Mo2Au (P-3m1)

This crystal was modelled from Mo (Im-3m) by replacing 33.3% of the Mo by Au in an ordered pattern.

VASP relaxed the cell in PBE, with PBE PAW potentials (Mo_sv, Au), a 450 eV cutoff, Gaussian smearing of 0.1 eV.

Computing times, on virtual CPUs of a shared server
Method | k-points | One run
PBE (VASP) | 14×14×10 | 4.6 min on 2 CPUs
One run is the wall time to compute the 6-atom cell from scratch, at fixed geometry with those k-points, plus any analysis of its bands, orbitals and charges, which differs between methods.

A machine-learned potential finds that this structure, once disturbed, distorts and gains at least 264 meV per atom. The plasma energy is the unscreened one, from the bands' slopes on the Fermi surface, which was sampled on a fine grid of its own, and not on the k-mesh. It is not the plasmon's energy, which is shifted by transitions between bands. Among metals that have been measured, Drude fits to optical data mostly come within 10% of such values for simple and noble metals. They are up to about 40% lower for transition metals and their compounds, and lower still for strongly correlated ones. The mean over directions is a root mean square. Spin-orbit coupling can matter with Au: in tests on metals with 5d elements, it lowered the plasma energy by 5% typically and 17% at most. The product ρλ of resistivity and mean free path follows from the Fermi surface alone, which was sampled on a fine grid of its own, and not on the k-mesh. It assumes one mean free path λ for all electrons, and gives neither ρ nor λ by itself. The smaller it is, the less resistivity a thin film's or wire's surfaces add. As a guide to real films it is rough: among metals that have been measured, fits to resistivity against thickness match it for some, and are larger for most, at times tenfold. The mean over directions is a harmonic one, and can be far from the value in any one direction: here the values in the basal plane and along c differ by a factor of up to 1.9. Spin-orbit coupling can matter with Au: in tests on W and Pt, it raised ρλ by 10 to 25%.

Formation energy (eV/atom): PBE gives 0.439
Volume per atom (Å³): PBE gives 16.53
Drude plasma energy (mean over directions), in eV: PBE gives 4.52
Resistivity times mean free path, ρλ (mean over directions), in 10⁻¹⁶ Ω m²: PBE gives 8.71

It has no band gap in PBE, and the states at the Fermi level are mainly Mo d.

In PBE it is unstable against its elements.

The crystal is trigonal (P-3m1). Its primitive cell in extended XYZ format, in Å:
6
Lattice="3.2165 3.2165 0 0 3.2165 3.2165 3.1952 -3.1952 3.1952" pbc="T T T"
Au 0.058 -0.058 0.058
Au 3.151 3.282 3.151
Mo 1.673 -1.673 1.673
Mo 1.605 1.612 1.605
Mo 3.202 0.014 3.202
Mo 4.732 1.701 4.732